Relaxed structures: Ca2VAsO7

A uniaxial stress strained Ca2VAsO7 along [100]. Positive strain is tensile. Indices refer to the conventional cell of the ordered crystal (Cm). The atoms and the rest of the lattice relaxed, so that the only stress is the imposed one.

Ca2VAsO7 (Cm), relaxed in r2SCAN (our DFT code):
{"group": "Cm", "cell": {"a": 7.16, "b": 9.283, "c": 4.926, "beta": 101.98}, "sites": [["As", "2a", 0.2638, 0, 0.5944], ["Ca", "4b", 0.4948, 0.306, 0.0023], ["O", "2a", 0.11, 0, 0.2895], ["O", "2a", 0.3777, 0.5, 0.715], ["O", "2a", 0.4864, 0, 0.5085], ["O", "4b", 0.2314, 0.3509, 0.2252], ["O", "4b", 0.2556, 0.1504, 0.7795], ["V", "2a", 0.2138, 0.5, 0.4146]]}

Ca2VAsO7 (Cm), relaxed in PBEsol (our DFT code):
{"group": "Cm", "cell": {"a": 7.116, "b": 9.271, "c": 4.924, "beta": 102.0}, "sites": [["As", "2a", 0.262, 0, 0.5958], ["Ca", "4b", 0.4944, 0.3063, 0.0026], ["O", "2a", 0.1083, 0, 0.2871], ["O", "2a", 0.3814, 0.5, 0.7145], ["O", "2a", 0.4881, 0, 0.5104], ["O", "4b", 0.2309, 0.3505, 0.2236], ["O", "4b", 0.255, 0.1518, 0.7811], ["V", "2a", 0.2148, 0.5, 0.414]]}

Ca2VAsO7 (Cm), relaxed in r2SCAN+D3(BJ) (our DFT code):
{"group": "Cm", "cell": {"a": 7.14, "b": 9.224, "c": 4.91, "beta": 101.81}, "sites": [["As", "2a", 0.2628, 0, 0.5933], ["Ca", "4b", 0.4947, 0.305, 0.0025], ["O", "2a", 0.1095, 0, 0.288], ["O", "2a", 0.3783, 0.5, 0.7166], ["O", "2a", 0.4864, 0, 0.5084], ["O", "4b", 0.2325, 0.35, 0.2262], ["O", "4b", 0.2546, 0.1513, 0.7784], ["V", "2a", 0.2147, 0.5, 0.4158]]}

Ca2VAsO7 (Cm), -0.5% uniaxial strain along [100], relaxed in r2SCAN (our DFT code):
{"group": "Cm", "cell": {"a": 7.124, "b": 9.298, "c": 4.936, "beta": 102.02}, "sites": [["As", "2a", 0.2633, 0, 0.5948], ["Ca", "4b", 0.4947, 0.3062, 0.0024], ["O", "2a", 0.1089, 0, 0.2901], ["O", "2a", 0.3784, 0.5, 0.7149], ["O", "2a", 0.4865, 0, 0.508], ["O", "4b", 0.2314, 0.3509, 0.2252], ["O", "4b", 0.2558, 0.1502, 0.7796], ["V", "2a", 0.2145, 0.5, 0.4141]]}

Ca2VAsO7 (Cm), -0.5% uniaxial strain along [100], relaxed in PBEsol (our DFT code):
{"group": "Cm", "cell": {"a": 7.08, "b": 9.286, "c": 4.934, "beta": 102.04}, "sites": [["As", "2a", 0.2615, 0, 0.5962], ["Ca", "4b", 0.4943, 0.3065, 0.0026], ["O", "2a", 0.1073, 0, 0.2878], ["O", "2a", 0.3822, 0.5, 0.7143], ["O", "2a", 0.4882, 0, 0.5099], ["O", "4b", 0.2309, 0.3505, 0.2235], ["O", "4b", 0.2552, 0.1516, 0.7811], ["V", "2a", 0.2155, 0.5, 0.4134]]}

Ca2VAsO7 (Cm), -0.5% uniaxial strain along [100], relaxed in mBEEF (VASP):
{"group": "Cm", "cell": {"a": 7.186, "b": 9.396, "c": 4.996, "beta": 101.87}, "sites": [["As", "2a", 0.2653, 0, 0.5941], ["Ca", "4b", 0.4941, 0.307, 0.0016], ["O", "2a", 0.1128, 0, 0.2917], ["O", "2a", 0.3756, 0.5, 0.7118], ["O", "2a", 0.4874, 0, 0.5098], ["O", "4b", 0.2296, 0.3527, 0.2275], ["O", "4b", 0.2567, 0.149, 0.7776], ["V", "2a", 0.2133, 0.5, 0.4154]]}

Ca2VAsO7 (Cm), +0.5% uniaxial strain along [100], relaxed in r2SCAN (our DFT code):
{"group": "Cm", "cell": {"a": 7.195, "b": 9.269, "c": 4.916, "beta": 101.94}, "sites": [["As", "2a", 0.2643, 0, 0.5941], ["Ca", "4b", 0.4948, 0.3058, 0.0023], ["O", "2a", 0.1109, 0, 0.289], ["O", "2a", 0.377, 0.5, 0.7152], ["O", "2a", 0.4863, 0, 0.5088], ["O", "4b", 0.2314, 0.3509, 0.2252], ["O", "4b", 0.2556, 0.1505, 0.7795], ["V", "2a", 0.2131, 0.5, 0.4152]]}

Ca2VAsO7 (Cm), +0.5% uniaxial strain along [100], relaxed in PBEsol (our DFT code):
{"group": "Cm", "cell": {"a": 7.151, "b": 9.256, "c": 4.914, "beta": 101.97}, "sites": [["As", "2a", 0.2626, 0, 0.5955], ["Ca", "4b", 0.4945, 0.3061, 0.0025], ["O", "2a", 0.1092, 0, 0.2868], ["O", "2a", 0.3805, 0.5, 0.7148], ["O", "2a", 0.4879, 0, 0.5104], ["O", "4b", 0.231, 0.3505, 0.2236], ["O", "4b", 0.255, 0.152, 0.7811], ["V", "2a", 0.2141, 0.5, 0.4146]]}

Ca2VAsO7 (Cm), +0.5% uniaxial strain along [100], relaxed in mBEEF (VASP):
{"group": "Cm", "cell": {"a": 7.258, "b": 9.381, "c": 4.98, "beta": 101.95}, "sites": [["As", "2a", 0.2667, 0, 0.5942], ["Ca", "4b", 0.4943, 0.3072, 0.0016], ["O", "2a", 0.1149, 0, 0.2912], ["O", "2a", 0.3742, 0.5, 0.711], ["O", "2a", 0.4873, 0, 0.5109], ["O", "4b", 0.229, 0.353, 0.2268], ["O", "4b", 0.2573, 0.1492, 0.7782], ["V", "2a", 0.2111, 0.5, 0.4156]]}

Ca2VAsO7 (Cm), +1% uniaxial strain along [100], relaxed in r2SCAN (our DFT code):
{"group": "Cm", "cell": {"a": 7.231, "b": 9.256, "c": 4.905, "beta": 101.91}, "sites": [["As", "2a", 0.2648, 0, 0.5938], ["Ca", "4b", 0.4949, 0.3056, 0.0022], ["O", "2a", 0.1119, 0, 0.2884], ["O", "2a", 0.3763, 0.5, 0.7154], ["O", "2a", 0.4862, 0, 0.5091], ["O", "4b", 0.2313, 0.351, 0.2252], ["O", "4b", 0.2556, 0.1507, 0.7795], ["V", "2a", 0.2124, 0.5, 0.4157]]}

Ca2VAsO7 (Cm), +1% uniaxial strain along [100], relaxed in PBEsol (our DFT code):
{"group": "Cm", "cell": {"a": 7.187, "b": 9.242, "c": 4.903, "beta": 101.94}, "sites": [["As", "2a", 0.2632, 0, 0.5951], ["Ca", "4b", 0.4946, 0.3059, 0.0024], ["O", "2a", 0.1101, 0, 0.2862], ["O", "2a", 0.3797, 0.5, 0.715], ["O", "2a", 0.4878, 0, 0.5106], ["O", "4b", 0.231, 0.3505, 0.2236], ["O", "4b", 0.255, 0.1522, 0.7811], ["V", "2a", 0.2135, 0.5, 0.4151]]}

Ca2VAsO7 (Cm), +1% uniaxial strain along [100], relaxed in r2SCAN+D3(BJ) (our DFT code):
{"group": "Cm", "cell": {"a": 7.212, "b": 9.196, "c": 4.889, "beta": 101.74}, "sites": [["As", "2a", 0.2638, 0, 0.5926], ["Ca", "4b", 0.4948, 0.3045, 0.0023], ["O", "2a", 0.1115, 0, 0.2867], ["O", "2a", 0.3769, 0.5, 0.7169], ["O", "2a", 0.4861, 0, 0.5091], ["O", "4b", 0.2325, 0.3501, 0.2263], ["O", "4b", 0.2544, 0.1516, 0.7784], ["V", "2a", 0.2134, 0.5, 0.417]]}

Ca2VAsO7 (Cm), +1% uniaxial strain along [100], relaxed in mBEEF (VASP):
{"group": "Cm", "cell": {"a": 7.295, "b": 9.388, "c": 4.966, "beta": 102.04}, "sites": [["As", "2a", 0.2676, 0, 0.5949], ["Ca", "4b", 0.4943, 0.3073, 0.002], ["O", "2a", 0.116, 0, 0.291], ["O", "2a", 0.3735, 0.5, 0.7099], ["O", "2a", 0.4872, 0, 0.5114], ["O", "4b", 0.2284, 0.3533, 0.2259], ["O", "4b", 0.2579, 0.1491, 0.7792], ["V", "2a", 0.2096, 0.5, 0.4149]]}

Ca2VAsO7 (Cm), +1% uniaxial strain along [100], other dimensions held, relaxed in r2SCAN (our DFT code):
{"group": "Cm", "cell": {"a": 7.231, "b": 9.283, "c": 4.928, "beta": 102.1}, "sites": [["As", "2a", 0.2652, 0, 0.5944], ["Ca", "4b", 0.4949, 0.3062, 0.0021], ["O", "2a", 0.1118, 0, 0.2897], ["O", "2a", 0.3763, 0.5, 0.7142], ["O", "2a", 0.4862, 0, 0.5091], ["O", "4b", 0.2307, 0.3514, 0.225], ["O", "4b", 0.2562, 0.1502, 0.7799], ["V", "2a", 0.2121, 0.5, 0.4149]]}

Ca2VAsO7 (Cm), +1% uniaxial strain along [100], other dimensions held, relaxed in PBEsol (our DFT code):
{"group": "Cm", "cell": {"a": 7.187, "b": 9.271, "c": 4.926, "beta": 102.12}, "sites": [["As", "2a", 0.2636, 0, 0.5957], ["Ca", "4b", 0.4946, 0.3066, 0.0023], ["O", "2a", 0.1101, 0, 0.2875], ["O", "2a", 0.3796, 0.5, 0.7138], ["O", "2a", 0.4878, 0, 0.5105], ["O", "4b", 0.2304, 0.3509, 0.2234], ["O", "4b", 0.2556, 0.1516, 0.7815], ["V", "2a", 0.213, 0.5, 0.4143]]}

Ca2VAsO7 (Cm), +1% uniaxial strain along [100], other dimensions held, relaxed in mBEEF (VASP):
{"group": "Cm", "cell": {"a": 7.295, "b": 9.384, "c": 4.99, "beta": 101.97}, "sites": [["As", "2a", 0.2674, 0, 0.5944], ["Ca", "4b", 0.4942, 0.3073, 0.0014], ["O", "2a", 0.1164, 0, 0.2915], ["O", "2a", 0.3734, 0.5, 0.7095], ["O", "2a", 0.4874, 0, 0.512], ["O", "4b", 0.2285, 0.3533, 0.2268], ["O", "4b", 0.2577, 0.1491, 0.7785], ["V", "2a", 0.2099, 0.5, 0.4155]]}
